Computed properties of Mg2GeSnN4 (P21)

This crystal was built from Mg2GeSiN4 (P21; itself made from Zn2GeSiN4 by substitution) by replacing Si by Sn.

PBEsol: plane-wave DFT (VASP), gave the structure
HSE06@PBE: hybrid DFT (GPAW), at the PBEsol geometry
PET-MAD-S 1.6: machine-learned potential, relaxed for itself

Computing times, on virtual CPUs of a shared server
Method | k-points | One run
PBEsol (VASP) | 5×5×4 | not given
revTPSS (VASP) | 5×5×4 | not given
HSE06@PBE (GPAW) | 3×3×2 | 4 min on 4 CPUs
PET-MAD-S 1.6 | n/a | under 1 s on 1 CPU
One run is the wall time to compute the 16-atom cell from scratch, at fixed geometry with those k-points, plus any analysis of its bands, orbitals and charges, which differs between methods.

data_Mg2GeSnN4
_symmetry_space_group_name_H-M 'P21'
_symmetry_Int_Tables_number 4
_cell_length_a 5.721
_cell_length_b 5.29
_cell_length_c 6.767
_cell_angle_alpha 90
_cell_angle_beta 90.23
_cell_angle_gamma 90
loop_
_atom_site_label
_atom_site_fract_x
_atom_site_fract_y
_atom_site_fract_z
N1 0.4335 0.1418 0.6037
N2 0.0722 0.6056 0.1244
N3 0.4288 0.102 0.1468
N4 0.1121 0.6063 0.6221
Mg1 0.0912 0.0006 0.6191
Mg2 0.422 0.5017 0.1294
Sn1 0.0802 0.9958 0.1353
Ge1 0.4223 0.4982 0.6179

Mg has 4 N at 2.05 to 2.13 Å; Sn has 4 N at 2.04 to 2.07 Å; Ge has 4 N at 1.87 to 1.89 Å.

At 0 K, PET-MAD-S 1.6 finds no imaginary vibration in a supercell of 32 atoms.

Band gap (eV): PBEsol gives 1.77, HSE06@PBE gives 2.98
Formation energy (eV/atom): PBEsol gives −0.589, PET-MAD-S 1.6 gives −0.634
Volume per atom (Å³): PBEsol gives 12.80, PET-MAD-S 1.6 gives 12.83
Bulk modulus (GPa): PET-MAD-S 1.6 gives 138
Harmonic-mean electron mass (m_e): PBEsol gives 0.202
Harmonic-mean hole mass (m_e): PBEsol gives 0.50

In PBEsol the gap is direct; the valence edge is mainly N p. Local-orbital PBE in the program CP2K has no result, as it failed a test of convergence.